Relaxed structures: AuSbF4

In AuSbF4, every Sb atom was replaced by P, As or Bi. Each began in the structure of AuSbF4, and the atoms and the lattice relaxed within its symmetry.

AuSbF4 (Cmmm), unstable to distortion according to a learned potential, relaxed in rev-vdW-DF2 (Quantum ESPRESSO):
{"group": "Cmmm", "cell": {"a": 7.446, "b": 8.172, "c": 3.672}, "sites": [["Au", "2c", 0, 0.5, 0.5], ["F", "4g", 0.2092, 0.5, 0], ["F", "4j", 0, 0.1654, 0.5], ["Sb", "2a", 0, 0, 0]]}

AuSbF4 (Cmmm), unstable to distortion according to a learned potential, relaxed in optB88-vdW (CP2K):
{"group": "Cmmm", "cell": {"a": 7.505, "b": 7.944, "c": 3.746}, "sites": [["Au", "2c", 0, 0.5, 0.5], ["F", "4g", 0.2095, 0.5, 0], ["F", "4j", 0, 0.172, 0.5], ["Sb", "2a", 0, 0, 0]]}

AuPF4 (Cmmm), unstable to distortion according to a learned potential, relaxed in r2SCAN+D3(BJ) (VASP) (doubtful):
{"group": "Cmmm", "cell": {"a": 7.876, "b": 8.673, "c": 2.644}, "sites": [["Au", "2c", 0, 0.5, 0.5], ["F", "4h", 0.2461, 0, 0.5], ["F", "4i", 0, 0.1902, 0], ["P", "2a", 0, 0, 0]]}

AuPF4 (Cmmm), unstable to distortion according to a learned potential, relaxed in rev-vdW-DF2 (Quantum ESPRESSO) (doubtful: it relaxed to a cell whose proportions differ from the given one's by over 8%):
{"group": "Cmmm", "cell": {"a": 7.708, "b": 8.904, "c": 2.816}, "sites": [["Au", "2c", 0, 0.5, 0.5], ["F", "4h", 0.2331, 0, 0.5], ["F", "4i", 0, 0.1887, 0], ["P", "2a", 0, 0, 0]]}

AuPF4 (Cmmm), unstable to distortion according to a learned potential, relaxed in optB88-vdW (CP2K) (doubtful: it relaxed to a cell whose proportions differ from the given one's by over 8%):
{"group": "Cmmm", "cell": {"a": 7.768, "b": 8.769, "c": 2.848}, "sites": [["Au", "2c", 0, 0.5, 0.5], ["F", "4h", 0.2355, 0, 0.5], ["F", "4i", 0, 0.191, 0], ["P", "2a", 0, 0, 0]]}

AuAsF4 (Cmmm), unstable to distortion according to a learned potential, relaxed in r2SCAN+D3(BJ) (VASP) (doubtful):
{"group": "Cmmm", "cell": {"a": 7.767, "b": 7.771, "c": 3.185}, "sites": [["As", "2a", 0, 0, 0], ["Au", "2c", 0, 0.5, 0.5], ["F", "4h", 0.1793, 0, 0.5], ["F", "4i", 0, 0.2517, 0]]}

AuAsF4 (Cmmm), unstable to distortion according to a learned potential, relaxed in rev-vdW-DF2 (Quantum ESPRESSO):
{"group": "Cmmm", "cell": {"a": 7.797, "b": 7.914, "c": 3.233}, "sites": [["As", "2a", 0, 0, 0], ["Au", "2c", 0, 0.5, 0.5], ["F", "4g", 0.2447, 0.5, 0], ["F", "4j", 0, 0.1764, 0.5]]}

AuAsF4 (Cmmm), unstable to distortion according to a learned potential, relaxed in optB88-vdW (CP2K):
{"group": "Cmmm", "cell": {"a": 7.792, "b": 7.843, "c": 3.288}, "sites": [["As", "2a", 0, 0, 0], ["Au", "2c", 0, 0.5, 0.5], ["F", "4g", 0.2436, 0.5, 0], ["F", "4j", 0, 0.1772, 0.5]]}

AuBiF4 (Cmmm), unstable to distortion according to a learned potential, relaxed in rev-vdW-DF2 (Quantum ESPRESSO):
{"group": "Cmmm", "cell": {"a": 7.425, "b": 8.283, "c": 3.769}, "sites": [["Au", "2c", 0, 0.5, 0.5], ["Bi", "2a", 0, 0, 0], ["F", "4g", 0.1974, 0.5, 0], ["F", "4j", 0, 0.1655, 0.5]]}

AuBiF4 (Cmmm), unstable to distortion according to a learned potential, relaxed in optB88-vdW (CP2K):
{"group": "Cmmm", "cell": {"a": 7.422, "b": 8.067, "c": 3.857}, "sites": [["Au", "2c", 0, 0.5, 0.5], ["Bi", "2a", 0, 0, 0], ["F", "4g", 0.1946, 0.5, 0], ["F", "4j", 0, 0.1698, 0.5]]}

AuAsF4 (Cmmm), held on the lattice of AuSbF4, relaxed in r2SCAN+D3(BJ) (VASP):
{"group": "Cmmm", "cell": {"a": 7.395, "b": 7.949, "c": 3.646}, "sites": [["As", "2a", 0, 0, 0], ["Au", "2c", 0, 0.5, 0.5], ["F", "4g", 0.2341, 0.5, 0], ["F", "4j", 0, 0.1575, 0.5]]}

AuAsF4 (Cmmm), held on the lattice of AuSbF4, relaxed in rev-vdW-DF2 (Quantum ESPRESSO):
{"group": "Cmmm", "cell": {"a": 7.447, "b": 8.17, "c": 3.672}, "sites": [["As", "2a", 0, 0, 0], ["Au", "2c", 0, 0.5, 0.5], ["F", "4g", 0.2306, 0.5, 0], ["F", "4j", 0, 0.1547, 0.5]]}

AuAsF4 (Cmmm), held on the lattice of AuSbF4, relaxed in optB88-vdW (CP2K):
{"group": "Cmmm", "cell": {"a": 7.459, "b": 7.97, "c": 3.754}, "sites": [["As", "2a", 0, 0, 0], ["Au", "2c", 0, 0.5, 0.5], ["F", "4g", 0.2306, 0.5, 0], ["F", "4j", 0, 0.1601, 0.5]]}
